Computed properties of Nb2FeCo2 (Immm)

This crystal was derived from Zr2FeCo2 (Immm) by replacing Zr by Nb.

How was it computed?
PBEsol: plane-wave DFT (VASP), gave the structure
SevenNet-l3i5: machine-learned potential, relaxed for itself
r2SCAN: meta-GGA DFT (VASP), at the PBEsol geometry

Computing times, on virtual CPUs of a shared Intel Xeon server
Method | k-points | One run
PBEsol (VASP) | 13×13×13 | not given
r2SCAN (VASP) | 13×13×13 | not given
SevenNet-l3i5 | n/a | under 1 s on 1 CPU
PBEsol+DMFT (w2dynamics) | 10×10×10 | 19 min on 8 CPUs
One run is the wall time to compute the 5-atom cell from scratch, at fixed geometry with those k-points, plus any analysis of its bands, orbitals and charges, which differs between methods. DMFT's k-points and times are for primitive cells, which can have fewer atoms, and one run covers its bands and all the iterations of its loop.

The density of states is a broadened average over interpolated bands, and can be 20% or more from the value at the Fermi level itself. Bulk Nb2FeCo2 was computed with parallel spins. At its relaxed geometry under PBEsol, one antiparallel start ends about 60 meV per magnetic atom higher, and no other order was tried.

Where are the atoms?
The crystal is orthorhombic (Immm). Its primitive cell in POSCAR format:
Nb2FeCo2
1.0
-1.9048 2.3757 3.6912
1.9048 -2.3757 3.6912
1.9048 2.3757 -3.6912
Fe Co Nb
1 2 2
Direct
0 0.5 0.5
0.2636 0 0.2636
0.7364 0 0.7364
0.2967 0.2967 0
0.7033 0.7033 0

What does the calculation predict?
Property | PBEsol | SevenNet-l3i5 | r2SCAN
Formation energy (eV/atom) | −0.087 | −0.100 | n/a
Spin moment per atom (μB) | 0.37 | n/a | 0.62
Volume per atom (Å³) | 13.36 | 13.94 | n/a
Bulk modulus (GPa) | n/a | 189 | n/a
Density of states at E_F (states/eV per atom) | 1.07 | n/a | 1.05

It has no band gap in PBEsol, and the states at the Fermi level are mainly Co d, Fe d and Nb d. Dynamical mean-field theory (PBEsol+DMFT in w2dynamics; U = 7.3 eV and J = 0.88 eV on Co d; U = 6.6 eV and J = 0.82 eV on Fe d; U = 3 eV and J = 0.48 eV on Nb d) describes the paramagnet at 600 K. Such results depend on U and J. The paramagnet is a metal whose quasiparticles are damped, so its mass enhancement is rough. It has a mass enhancement of 1.9 and unscreened d moments of up to 1.1 μB.

What is known of its stability?
At 0 K, SevenNet-l3i5 finds no imaginary vibration in a supercell of 40 atoms.